Computed properties of CrMn3Zn4 (P4/mmm)

This crystal was built from ReMn3Zn4 (P4/mmm; itself made from MnZn by substitution) by replacing Re by Cr.

We optimised the atoms and lattice with plane-wave PBEsol in VASP, keeping the symmetry.

Computing times, on virtual CPUs of a shared server
Method | k-points | One run
PBEsol (VASP) | 6×6×13 | 3.1 min on 4 CPUs
One run is the wall time to compute the 8-atom cell from scratch, at fixed geometry with those k-points, plus any analysis of its bands, orbitals and charges, which differs between methods.

The density of states is a broadened average over interpolated bands, and can be 20% or more from the value at the Fermi level itself. The orbitals' densities at the program's own Fermi level add up to more than the PBEsol density of states. Two such values in three are over 10% too low, and some by half. The formation energy's elemental references include antiferromagnetic fcc Mn. Bulk CrMn3Zn4 was computed with parallel spins. At its relaxed geometry under PBEsol, one antiparallel start ends about 105 meV per magnetic atom lower, so the moment, gap and stability given are not the ground state's.

The crystal is tetragonal (P4/mmm). Its primitive cell in extended XYZ format, in Å:
8
Lattice="5.9157 0 0 0 5.9157 0 0 0 2.9599" pbc="T T T"
Mn 0 2.958 0
Mn 0 0 0
Mn 2.958 0 0
Zn 1.474 4.441 1.48
Zn 1.474 1.474 1.48
Zn 4.441 4.441 1.48
Zn 4.441 1.474 1.48
Cr 2.958 2.958 0

In PBEsol it is unstable against its elements.

Property | PBEsol
Formation energy (eV/atom) | 0.173
Spin moment per atom (μB) | 1.43
Volume per atom (Å³) | 12.95
Density of states at E_F (states/eV per atom) | 0.49

It has no band gap in PBEsol, and the states at the Fermi level are mainly Mn d and Cr d. The machine-learned potential MACE-MPA-0 has no result, as it relaxes the crystal to another structure.